Relaxed structures: NbS3

In NbS3, every S atom was replaced by O, Se or Te. Each began in the structure of NbS3, and the atoms and the lattice relaxed within its symmetry.

NbS3 (P-1), relaxed in r2SCAN+D3(BJ) (VASP):
{"group": "P-1", "cell": {"a": 4.979, "b": 6.742, "c": 9.133, "alpha": 90.06, "beta": 97.08, "gamma": 90.02}, "sites": [["Nb", "2i", 0.2142, 0.0973, 0.344], ["Nb", "2i", 0.2171, 0.6492, 0.3531], ["S", "2i", 0.0231, 0.6228, 0.8137], ["S", "2i", 0.0342, 0.1331, 0.8379], ["S", "2i", 0.2599, 0.3661, 0.5442], ["S", "2i", 0.2649, 0.8855, 0.5635], ["S", "2i", 0.3659, 0.8678, 0.1547], ["S", "2i", 0.3781, 0.3764, 0.1842]]}

NbO3 (P21/m), unstable to distortion according to a learned potential, relaxed in r2SCAN+D3(BJ) (VASP):
{"group": "P2_1/m", "cell": {"a": 4.044, "b": 2.942, "c": 6.887, "beta": 97.73}, "sites": [["Nb", "2e", 0.2079, 0.75, 0.3152], ["O", "2e", 0.0757, 0.75, 0.8196], ["O", "2e", 0.2588, 0.25, 0.539], ["O", "2e", 0.4283, 0.25, 0.181]]}

NbO3 (P21/m), unstable to distortion according to a learned potential, relaxed in rev-vdW-DF2 (VASP):
{"group": "P2_1/m", "cell": {"a": 4.061, "b": 2.947, "c": 6.969, "beta": 97.52}, "sites": [["Nb", "2e", 0.2091, 0.75, 0.317], ["O", "2e", 0.074, 0.75, 0.8176], ["O", "2e", 0.2587, 0.25, 0.5392], ["O", "2e", 0.4304, 0.25, 0.1829]]}

NbSe3 (P21/m), relaxed in r2SCAN+D3(BJ) (VASP):
{"group": "P2_1/m", "cell": {"a": 5.234, "b": 3.479, "c": 9.42, "beta": 97.61}, "sites": [["Nb", "2e", 0.2108, 0.75, 0.3364], ["Se", "2e", 0.0687, 0.75, 0.8304], ["Se", "2e", 0.2617, 0.25, 0.5492], ["Se", "2e", 0.4098, 0.25, 0.1683]]}

NbSe3 (P21/m), relaxed in rev-vdW-DF2 (VASP):
{"group": "P2_1/m", "cell": {"a": 5.281, "b": 3.475, "c": 9.395, "beta": 97.45}, "sites": [["Nb", "2e", 0.2117, 0.25, 0.3349], ["Se", "2e", 0.0685, 0.25, 0.8323], ["Se", "2e", 0.2615, 0.75, 0.5502], ["Se", "2e", 0.4146, 0.75, 0.1668]]}

NbTe3 (P21/m), relaxed in r2SCAN+D3(BJ) (VASP):
{"group": "P2_1/m", "cell": {"a": 5.906, "b": 3.703, "c": 10.076, "beta": 99.17}, "sites": [["Nb", "2e", 0.2212, 0.75, 0.3309], ["Te", "2e", 0.0691, 0.75, 0.8306], ["Te", "2e", 0.2666, 0.25, 0.5473], ["Te", "2e", 0.4145, 0.25, 0.1641]]}

NbTe3 (P21/m), relaxed in rev-vdW-DF2 (VASP):
{"group": "P2_1/m", "cell": {"a": 5.969, "b": 3.666, "c": 10.049, "beta": 99.02}, "sites": [["Nb", "2e", 0.2257, 0.75, 0.3289], ["Te", "2e", 0.0654, 0.75, 0.8327], ["Te", "2e", 0.2672, 0.25, 0.5495], ["Te", "2e", 0.4203, 0.25, 0.1612]]}

NbSe3 (P-1), held on the lattice of NbS3, relaxed in r2SCAN+D3(BJ) (VASP):
{"group": "P-1", "cell": {"a": 4.979, "b": 6.742, "c": 9.133, "alpha": 90.06, "beta": 97.07, "gamma": 90.02}, "sites": [["Nb", "2i", 0.2109, 0.114, 0.3297], ["Nb", "2i", 0.2121, 0.6355, 0.3343], ["Se", "2i", 0.0726, 0.6239, 0.8379], ["Se", "2i", 0.0779, 0.1275, 0.8468], ["Se", "2i", 0.2612, 0.372, 0.5491], ["Se", "2i", 0.2627, 0.8791, 0.5562], ["Se", "2i", 0.4129, 0.8727, 0.1489], ["Se", "2i", 0.4157, 0.3762, 0.1597]]}

NbSe3 (P-1), held on the lattice of NbS3, relaxed in rev-vdW-DF2 (VASP):
{"group": "P-1", "cell": {"a": 4.972, "b": 6.747, "c": 9.144, "alpha": 90.04, "beta": 96.97, "gamma": 90.03}, "sites": [["Nb", "2i", 0.2116, 0.1155, 0.3294], ["Nb", "2i", 0.2126, 0.6341, 0.3337], ["Se", "2i", 0.0738, 0.6239, 0.8403], ["Se", "2i", 0.0784, 0.1272, 0.848], ["Se", "2i", 0.2613, 0.3723, 0.5504], ["Se", "2i", 0.2624, 0.8786, 0.5565], ["Se", "2i", 0.4149, 0.873, 0.1475], ["Se", "2i", 0.4181, 0.3763, 0.1572]]}
